Relaxed structures: MgCdZn2O4

One point defect at a time was put into MgCdZn2O4: O vacancy (site 4 of 4); Mg vacancy. The perfect cell has 32 atoms. Its lattice was held, and the atoms relaxed.

MgCdZn2O4 (Pm), relaxed in PBEsol (VASP):
{"group": "Pm", "cell": {"a": 5.349, "b": 3.316, "c": 5.805, "beta": 90.26}, "sites": [["Cd", "1a", 0.4983, 0, 0.6635], ["Mg", "1a", 0.0003, 0, 0.3233], ["O", "1a", 0.0853, 0, 0.6612], ["O", "1a", 0.6296, 0, 0.3102], ["O", "1b", 0.125, 0.5, 0.1687], ["O", "1b", 0.6391, 0.5, 0.8625], ["Zn", "1b", 0.0047, 0.5, 0.8413], ["Zn", "1b", 0.4965, 0.5, 0.1694]]}

A neutral O vacancy (site 4 of 4) in MgCdZn2O4 (Pm), 32-atom cell, relaxed in PBEsol (VASP):
31
Lattice="0 -5.793 -5.3359 0 -5.8167 5.3618 -6.633 0.0119 -5.3488" pbc="T T T"
Cd -6.593 -7.791 -7.991
Zn -4.993 -4.803 -8.034
O -6.628 -3.898 -7.378
O -4.906 -6.627 -7.299
Mg -6.632 -9.717 -5.299
Zn -4.999 -6.724 -5.312
Zn -1.658 -6.747 -5.269
Mg -3.318 -3.913 -5.312
O -3.306 -7.757 -4.88
O -6.629 -7.761 -4.841
O -4.963 -10.624 -4.672
O -1.658 -4.864 -4.7
O -4.987 -4.819 -4.685
Zn -4.957 -4.815 -2.685
Zn -1.658 -4.795 -2.677
Cd -3.357 -7.803 -2.642
Cd -3.02 -1.729 -2.566
O -3.268 -9.884 -1.954
O -5.043 -6.639 -1.95
O -1.658 -6.616 -1.96
O -3.321 -3.91 -2.029
Zn -1.658 -6.753 0.015
Zn -4.951 -6.736 0.037
Mg -3.316 -3.926 -0.03
Mg 0 -3.926 -0.03
O -3.32 -7.773 0.507
O -0.01 -1.964 0.456
O -1.658 -4.833 0.655
Zn -1.658 -4.986 2.654
Cd -0.297 -7.546 2.796
O -0.049 -4.091 3.381

A neutral Mg vacancy in MgCdZn2O4 (Pm), 32-atom cell, spin-polarized, relaxed in PBEsol (VASP):
31
Lattice="0 -5.793 -5.3359 0 -5.8167 5.3618 -6.633 0.0119 -5.3488" pbc="T T T"
Zn -4.915 -4.856 -8.086
O -4.988 -6.6 -7.259
Mg -3.402 -3.899 -5.356
Zn -4.999 -6.695 -5.294
Zn -1.692 -6.686 -5.294
O -3.317 -7.762 -4.89
O -4.85 -10.629 -4.717
O -1.783 -4.824 -4.73
O -4.815 -4.954 -4.513
O 0 -4.005 -2.81
Cd 0 -7.852 -2.652
Cd -3.31 -7.749 -2.697
Zn -1.718 -4.868 -2.737
Cd -3.323 -1.944 -2.71
Zn -5.018 -4.8 -2.623
O -3.337 -9.797 -1.972
O -3.296 -3.992 -1.985
O -4.948 -6.609 -1.896
O -1.645 -6.611 -1.911
O -1.685 -0.804 -1.909
Mg -3.231 -3.911 -0.007
Zn -4.941 -6.698 0.055
Zn -1.634 -6.707 0.055
Mg 0 -9.743 0.319
O -3.316 -7.774 0.459
O 0 -7.724 0.476
O 0 -1.646 0.585
O -1.818 -4.966 0.835
Zn -1.615 -4.812 2.725
Cd 0 -7.726 2.75
O 0 -4.041 3.551
